Orthorhombic NaTaS3 from first principles

The starting structure is that of KNbO3 (Amm2), with K replaced by Na and O replaced by S and Nb replaced by Ta.

Method
Structure relaxed by PBEsol in the program Quantum ESPRESSO. Also run on that structure: LAK (VASP). Relaxed separately: the machine-learned potential PET-OMat-S.

Computing times, on virtual CPUs of a shared server
Method | k-points | One run
PBEsol (Quantum ESPRESSO) | 8×7×7 | 76 s on 4 CPUs
LAK (VASP) | 8×7×7 | not given
PET-OMat-S | n/a | under 1 s on 1 CPU
One run is the wall time to compute the 5-atom cell from scratch, at fixed geometry with those k-points, plus any analysis of its bands, orbitals and charges, which differs between methods.

A machine-learned potential finds that this structure, once disturbed, distorts and gains at least 70 meV per atom. The formation energy's elemental references include the S8 molecule.

Properties
Method | Band gap (eV) | Formation energy (eV/atom) | Volume per atom (Å³)
PBEsol | 0.00 | −0.897 | 22.03
PET-OMat-S | n/a | −0.884 | 23.56
LAK | 0.22 | n/a | n/a

It has no band gap in PBEsol. Local-orbital LDA in the program SIESTA disagrees on the formation energy, giving −1.124 eV/atom.

Stability
At 0 K, PET-OMat-S finds it unstable, with imaginary vibration at the zone centre (down to 55i cm⁻¹).

Structure
data_NaTaS3
_symmetry_space_group_name_H-M 'Amm2'
_symmetry_Int_Tables_number 38
_cell_length_a 4.598
_cell_length_b 6.894
_cell_length_c 6.949
_cell_angle_alpha 90
_cell_angle_beta 90
_cell_angle_gamma 90
loop_
_atom_site_label
_atom_site_fract_x
_atom_site_fract_y
_atom_site_fract_z
Na1 0.5 0 0.5123
S1 0 0.2498 0.2687
S2 0.5 0 0.0837
Ta1 0 0 0.9746

Ta has 6 S at 2.24 to 2.67 Å.